Relaxed structures: HfZrC2

In HfZrC2, one C atom in 14 was replaced by N, P or Cl. All runs used one cell of 28 atoms, in which the atoms and the lattice relaxed.

Cl substituting for C in HfZrC2 (R-3m), 1 in 14, relaxed in PBEsol (VASP):
{"group": "R3", "cell": {"a": 8.757, "c": 16.219}, "sites": [["C", "3a", 0, 0, 0.7512], ["C", "9b", 0.0486, 0.8094, 0.915], ["C", "9b", 0.0491, 0.8125, 0.4167], ["C", "9b", 0.143, 0.4273, 0.2491], ["C", "9b", 0.1449, 0.4301, 0.7526], ["Cl", "3a", 0, 0, 0.2484], ["Hf", "3a", 0, 0, 0.4988], ["Hf", "9b", 0.0509, 0.792, 0.1619], ["Hf", "9b", 0.1419, 0.4324, 0.5009], ["Zr", "3a", 0, 0, 0.0015], ["Zr", "9b", 0.0429, 0.8087, 0.6657], ["Zr", "9b", 0.1267, 0.409, 0.0049]]}
